Monoclinic ZrV2S2Se4 from first principles

This crystal was modelled from SnPt2S2Se4 (C2; itself made from PtSe2 by substitution) by replacing Pt by Hf, then replacing Sn by Zr, then replacing Hf by V.

How was it computed?
rVV10: plane-wave DFT, gave the structure
HSE06: hybrid DFT, at the rVV10 geometry

Computing times, on virtual CPUs of a shared AMD EPYC server
Method | k-points | One run
rVV10 | 6×6×6 | 2.8 min on 1 CPU
r2SCAN+rVV10 | 6×6×6 | 2.5 min on 2 CPUs
HISS | 4×4×3 | 6.9 min on 2 CPUs
HSE06 | 6×6×6 | 3.4 min on 12 CPUs
PBEsol+DMFT (w2dynamics) | 6×6×6 | not given
One run is the wall time to compute the 9-atom cell from scratch, at fixed geometry with those k-points, plus any analysis of its bands, orbitals and charges, which differs between methods. DMFT's k-points and times are for primitive cells, which can have fewer atoms, and one run covers its bands and all the iterations of its loop.

The formation energy's elemental references include the S8 molecule. HSE06 tends to make a metal's bands too wide and its moments too large, so a GGA is often nearer to measurement. Bulk ZrV2S2Se4 was computed with parallel spins. At its relaxed geometry under rVV10, the lower of two antiparallel starts ends within 15 meV per magnetic atom, so the true order is left open. The geometry comes from the rVV10 functional, which tends to make lattice constants too large, by up to about 3%.

What does the calculation predict?
Formation energy (eV/atom): rVV10 gives −0.937
Spin moment per atom (μB): rVV10 gives 0.24, HSE06 gives 0.23
Volume per atom (Å³): rVV10 gives 21.66

It has no band gap in rVV10, and the states at the Fermi level are mainly V d. It has none in HSE06 either. Dynamical mean-field theory (PBEsol+DMFT in w2dynamics; U = 4.9 eV and J = 0.64 eV on V d; a static U of 3 eV on S p and 3 eV on Se p) describes the paramagnet at 600 K. Such results depend on U and J, and some true Mott insulators stay metals. The paramagnet is a metal whose quasiparticles are damped, so its mass enhancement is rough. It has a mass enhancement of 1.9 and unscreened d moments of up to 1.0 μB.

What is known of its stability?
At 0 K, rVV10 finds no imaginary vibration at the zone centre.

Where are the atoms?
The crystal is monoclinic (C2). Its primitive cell in JSON:
{"lattice_angstrom": [[3.0266, -5.3743, -0.0201], [3.0266, 5.3743, -0.0201], [-0.0321, 0.0, 5.9912]], "species": ["S", "S", "Se", "Se", "Se", "Se", "Zr", "V", "V"], "fractional": [[0.0041, 0.3545, 0.239], [0.6455, 0.9959, 0.761], [0.3558, 0.3529, 0.7452], [0.9984, 0.6504, 0.7306], [0.6471, 0.6442, 0.2548], [0.3496, 0.0016, 0.2694], [0.995, 0.005, 0.0], [0.6814, 0.3186, 0.0], [0.3232, 0.6768, 0.0]]}